Relaxed structures: ZnGeN2

Biaxial strain was applied to ZnGeN2 in the (0001) plane. Positive strain is tensile. Indices refer to the conventional cell of the ordered crystal (R3m). The atoms and the rest of the lattice relaxed, so that the only stress is the imposed one.

ZnGeN2 (R3m), -1.6% biaxial strain in the (0001) plane, relaxed in LDA (VASP):
{"group": "R3m", "cell": {"a": 3.107, "c": 15.741}, "sites": [["Ge", "3a", 0, 0, 0.4933], ["N", "3a", 0, 0, 0.3812], ["N", "3a", 0, 0, 0.8727], ["Zn", "3a", 0, 0, 0.0028]]}

ZnGeN2 (R3m), -0.8% biaxial strain in the (0001) plane, relaxed in LDA (VASP):
{"group": "R3m", "cell": {"a": 3.132, "c": 15.67}, "sites": [["Ge", "3a", 0, 0, 0.4935], ["N", "3a", 0, 0, 0.3807], ["N", "3a", 0, 0, 0.8725], ["Zn", "3a", 0, 0, 0.0033]]}

ZnGeN2 (R3m), +0.8% biaxial strain in the (0001) plane, relaxed in LDA (VASP):
{"group": "R3m", "cell": {"a": 3.182, "c": 15.534}, "sites": [["Ge", "3a", 0, 0, 0.4939], ["N", "3a", 0, 0, 0.3797], ["N", "3a", 0, 0, 0.8721], ["Zn", "3a", 0, 0, 0.0044]]}

ZnGeN2 (R3m), +1.6% biaxial strain in the (0001) plane, relaxed in LDA (VASP):
{"group": "R3m", "cell": {"a": 3.208, "c": 15.469}, "sites": [["Ge", "3a", 0, 0, 0.5059], ["N", "3a", 0, 0, 0.1281], ["N", "3a", 0, 0, 0.6208], ["Zn", "3a", 0, 0, 0.9952]]}

ZnGeN2 (R3m), +1.6% biaxial strain in the (0001) plane, other dimensions held, relaxed in LDA (VASP):
{"group": "R3m", "cell": {"a": 3.208, "c": 15.6}, "sites": [["Ge", "3a", 0, 0, 0.5062], ["N", "3a", 0, 0, 0.1281], ["N", "3a", 0, 0, 0.6203], ["Zn", "3a", 0, 0, 0.9953]]}
